Relaxed structures: TiRh2Sn

In TiRh2Sn, one Ti atom in 8 was replaced by Mn or W. All runs used one cell of 32 atoms, in which the atoms and the lattice relaxed.

TiRh2Sn (I4/mmm), relaxed in HSE06:
{"group": "I4/mmm", "cell": {"a": 4.11, "c": 7.257}, "sites": [["Rh", "4d", 0, 0.5, 0.25], ["Sn", "2b", 0, 0, 0.5], ["Ti", "2a", 0, 0, 0]]}

Mn substituting for Ti in TiRh2Sn (I4/mmm), 1 in 8, spin-polarized, relaxed in r2SCAN:
{"group": "I4/mmm", "cell": {"a": 8.284, "c": 14.458}, "sites": [["Mn", "2a", 0, 0, 0], ["Rh", "16n", 0, 0.2486, 0.3762], ["Rh", "16n", 0, 0.2535, 0.1277], ["Sn", "4d", 0, 0.5, 0.25], ["Sn", "4e", 0, 0, 0.25], ["Sn", "8h", 0.2465, 0.2465, 0], ["Ti", "2b", 0, 0, 0.5], ["Ti", "4c", 0, 0.5, 0], ["Ti", "8f", 0.25, 0.25, 0.25]]}

Mn substituting for Ti in TiRh2Sn (I4/mmm), 1 in 8, spin-polarized, relaxed in PBEsol:
{"group": "I4/mmm", "cell": {"a": 8.2, "c": 14.491}, "sites": [["Mn", "2a", 0, 0, 0], ["Rh", "16n", 0, 0.249, 0.3765], ["Rh", "16n", 0, 0.2517, 0.1273], ["Sn", "4d", 0, 0.5, 0.25], ["Sn", "4e", 0, 0, 0.2508], ["Sn", "8h", 0.2459, 0.2459, 0], ["Ti", "2b", 0, 0, 0.5], ["Ti", "4c", 0, 0.5, 0], ["Ti", "8f", 0.25, 0.25, 0.25]]}

W substituting for Ti in TiRh2Sn (I4/mmm), 1 in 8, relaxed in r2SCAN:
{"group": "I4/mmm", "cell": {"a": 8.214, "c": 14.738}, "sites": [["Rh", "16n", 0, 0.2462, 0.1289], ["Rh", "16n", 0, 0.2508, 0.3772], ["Sn", "4d", 0, 0.5, 0.25], ["Sn", "4e", 0, 0, 0.2553], ["Sn", "8h", 0.2459, 0.2459, 0], ["Ti", "2b", 0, 0, 0.5], ["Ti", "4c", 0, 0.5, 0], ["Ti", "8f", 0.25, 0.25, 0.25], ["W", "2a", 0, 0, 0]]}

W substituting for Ti in TiRh2Sn (I4/mmm), 1 in 8, relaxed in PBEsol:
{"group": "I4/mmm", "cell": {"a": 8.148, "c": 14.735}, "sites": [["Rh", "16n", 0, 0.2465, 0.1283], ["Rh", "16n", 0, 0.2508, 0.3768], ["Sn", "4d", 0, 0.5, 0.25], ["Sn", "4e", 0, 0, 0.2547], ["Sn", "8h", 0.2467, 0.2467, 0], ["Ti", "2b", 0, 0, 0.5], ["Ti", "4c", 0, 0.5, 0], ["Ti", "8f", 0.25, 0.25, 0.25], ["W", "2a", 0, 0, 0]]}

W substituting for Ti in TiRh2Sn (I4/mmm), 1 in 8, relaxed in HSE06:
{"group": "I4/mmm", "cell": {"a": 8.194, "c": 14.63}, "sites": [["Rh", "16n", 0, 0.2464, 0.1298], ["Rh", "16n", 0, 0.2506, 0.3776], ["Sn", "4d", 0, 0.5, 0.25], ["Sn", "4e", 0, 0, 0.2556], ["Sn", "8h", 0.2447, 0.2447, 0], ["Ti", "2b", 0, 0, 0.5], ["Ti", "4c", 0, 0.5, 0], ["Ti", "8f", 0.25, 0.25, 0.25], ["W", "2a", 0, 0, 0]]}
